Pd3IrCo6 (Pm)

This crystal was built from Ir2Co3 (R-3m; itself made from Co by substitution) by replacing 75% of the Ir by Pd in an ordered pattern.

How was it computed?
Structure relaxed by PBEsol in the program VASP. Relaxed separately: the machine-learned potential SevenNet-0.

Computing times, on virtual CPUs of a shared server
Method | k-points | One run
PBEsol (VASP) | 12×7×3 | 4.1 min on 8 CPUs
SevenNet-0 | n/a | under 1 s on 1 CPU
One run is the wall time to compute the 10-atom cell from scratch, at fixed geometry with those k-points, plus any analysis of its bands, orbitals and charges, which differs between methods.

The density of states is a broadened average over interpolated bands, and can be 20% or more from the value at the Fermi level itself. The spins were started parallel, and another order may lie lower.

Where are the atoms?
The crystal is monoclinic (Pm). Its primitive cell in extended XYZ format, in Å:
10
Lattice="1.3018 2.2547 0 3.9303 -2.2691 -0.0051 1.3201 -0.7622 -10.3972" pbc="T T T"
Co 5.215 -3.011 -10.37
Co 2.645 -0.024 -0.006
Co 3.948 -0.776 -4.283
Co 1.298 -0.749 -4.262
Co 2.614 -0.006 -6.119
Co 3.954 -2.283 -6.162
Pd 2.621 -1.513 -2.132
Pd 1.307 0.749 -2.099
Pd 2.627 -1.517 -8.284
Ir 5.243 -1.524 -8.297

What does the calculation predict?
Property | PBEsol | SevenNet-0
Formation energy (eV/atom) | 0.110 | 0.108
Spin moment per atom (μB) | 1.17 | n/a
Volume per atom (Å³) | 12.28 | 12.86
Bulk modulus (GPa) | n/a | 170
Density of states within 0.4 eV of E_F (states/eV per atom) | 1.13 | n/a

It has no band gap in PBEsol, and the states at the Fermi level are mainly Co d.

What is known of its stability?
At 0 K, SevenNet-0 finds no imaginary vibration in a supercell of 80 atoms. In PBEsol it is unstable against its elements.